Relaxed structures: Sn2SiGe3

In Sn2SiGe3, every Sn atom was replaced by Ti, W or Pb. Each began in the structure of Sn2SiGe3, and the atoms and the lattice relaxed within its symmetry.

Pb2SiGe3 (P3m1), relaxed in r2SCAN (VASP):
{"group": "P3m1", "cell": {"a": 4.267, "c": 21.299}, "sites": [["Ge", "1b", "1/3", "2/3", 0.0166], ["Ge", "1b", "1/3", "2/3", 0.1327], ["Ge", "1c", "2/3", "1/3", 0.3095], ["Ge", "1c", "2/3", "1/3", 0.5164], ["Ge", "1c", "2/3", "1/3", 0.8655], ["Ge", "1c", "2/3", "1/3", 0.9813], ["Pb", "1b", "1/3", "2/3", 0.3581], ["Pb", "1b", "1/3", "2/3", 0.8165], ["Pb", "1c", "2/3", "1/3", 0.1818], ["Pb", "1c", "2/3", "1/3", 0.646], ["Si", "1b", "1/3", "2/3", 0.4848], ["Si", "1b", "1/3", "2/3", 0.6907]]}

Pb2SiGe3 (P3m1), relaxed in PBEsol (GPAW):
{"group": "P3m1", "cell": {"a": 4.248, "c": 21.261}, "sites": [["Ge", "1b", "1/3", "2/3", 0.0164], ["Ge", "1b", "1/3", "2/3", 0.1327], ["Ge", "1c", "2/3", "1/3", 0.3097], ["Ge", "1c", "2/3", "1/3", 0.5163], ["Ge", "1c", "2/3", "1/3", 0.8653], ["Ge", "1c", "2/3", "1/3", 0.9815], ["Pb", "1b", "1/3", "2/3", 0.359], ["Pb", "1b", "1/3", "2/3", 0.8157], ["Pb", "1c", "2/3", "1/3", 0.1824], ["Pb", "1c", "2/3", "1/3", 0.6453], ["Si", "1b", "1/3", "2/3", 0.4852], ["Si", "1b", "1/3", "2/3", 0.6904]]}

Pb2SiGe3 (P3m1), relaxed in r2SCAN+rVV10 (VASP):
{"group": "P3m1", "cell": {"a": 4.26, "c": 21.34}, "sites": [["Ge", "1b", "1/3", "2/3", 0.0167], ["Ge", "1b", "1/3", "2/3", 0.1321], ["Ge", "1c", "2/3", "1/3", 0.3091], ["Ge", "1c", "2/3", "1/3", 0.516], ["Ge", "1c", "2/3", "1/3", 0.8663], ["Ge", "1c", "2/3", "1/3", 0.9817], ["Pb", "1b", "1/3", "2/3", 0.3581], ["Pb", "1b", "1/3", "2/3", 0.8169], ["Pb", "1c", "2/3", "1/3", 0.1818], ["Pb", "1c", "2/3", "1/3", 0.6453], ["Si", "1b", "1/3", "2/3", 0.485], ["Si", "1b", "1/3", "2/3", 0.6911]]}

Ti2SiGe3 (P3m1), held on the lattice of Sn2SiGe3, relaxed in r2SCAN (VASP):
{"group": "P3m1", "cell": {"a": 4.186, "c": 20.741}, "sites": [["Ge", "1b", "1/3", "2/3", 0.0199], ["Ge", "1b", "1/3", "2/3", 0.1417], ["Ge", "1c", "2/3", "1/3", 0.3096], ["Ge", "1c", "2/3", "1/3", 0.5201], ["Ge", "1c", "2/3", "1/3", 0.8573], ["Ge", "1c", "2/3", "1/3", 0.9794], ["Si", "1b", "1/3", "2/3", 0.4801], ["Si", "1b", "1/3", "2/3", 0.6904], ["Ti", "1b", "1/3", "2/3", 0.3533], ["Ti", "1b", "1/3", "2/3", 0.8142], ["Ti", "1c", "2/3", "1/3", 0.1854], ["Ti", "1c", "2/3", "1/3", 0.6486]]}

Ti2SiGe3 (P3m1), held on the lattice of Sn2SiGe3, relaxed in PBEsol (GPAW):
{"group": "P3m1", "cell": {"a": 4.177, "c": 20.691}, "sites": [["Ge", "1b", "1/3", "2/3", 0.0195], ["Ge", "1b", "1/3", "2/3", 0.1425], ["Ge", "1c", "2/3", "1/3", 0.3099], ["Ge", "1c", "2/3", "1/3", 0.5211], ["Ge", "1c", "2/3", "1/3", 0.8555], ["Ge", "1c", "2/3", "1/3", 0.9788], ["Si", "1b", "1/3", "2/3", 0.4802], ["Si", "1b", "1/3", "2/3", 0.6899], ["Ti", "1b", "1/3", "2/3", 0.3539], ["Ti", "1b", "1/3", "2/3", 0.8129], ["Ti", "1c", "2/3", "1/3", 0.1861], ["Ti", "1c", "2/3", "1/3", 0.6497]]}
